Relaxed structures: Nd2BiO2

Biaxial strain was applied to Nd2BiO2 in the (001) plane. Positive strain is tensile. Indices refer to the conventional cell of the ordered crystal (I4/mmm). The atoms and the rest of the lattice relaxed, so that the only stress is the imposed one.

Nd2BiO2 (I4/mmm), -1% biaxial strain in the (001) plane, spin-polarized, relaxed in PBEsol (VASP):
{"group": "I4/mmm", "cell": {"a": 3.888, "c": 13.765}, "sites": [["Bi", "2a", 0, 0, 0], ["Nd", "4e", 0, 0, 0.3354], ["O", "4d", 0, 0.5, 0.25]]}

Nd2BiO2 (I4/mmm), +1% biaxial strain in the (001) plane, spin-polarized, relaxed in PBEsol (VASP):
{"group": "I4/mmm", "cell": {"a": 3.967, "c": 13.499}, "sites": [["Bi", "2a", 0, 0, 0], ["Nd", "4e", 0, 0, 0.3342], ["O", "4d", 0, 0.5, 0.25]]}

Nd2BiO2 (I4/mmm), +2% biaxial strain in the (001) plane, spin-polarized, relaxed in PBEsol (VASP):
{"group": "I4/mmm", "cell": {"a": 4.006, "c": 13.369}, "sites": [["Bi", "2a", 0, 0, 0], ["Nd", "4e", 0, 0, 0.3335], ["O", "4d", 0, 0.5, 0.25]]}

Nd2BiO2 (I4/mmm), +2% biaxial strain in the (001) plane, other dimensions held, spin-polarized, relaxed in PBEsol (VASP):
{"group": "I4/mmm", "cell": {"a": 4.006, "c": 13.632}, "sites": [["Bi", "2a", 0, 0, 0], ["Nd", "4e", 0, 0, 0.3325], ["O", "4d", 0, 0.5, 0.25]]}
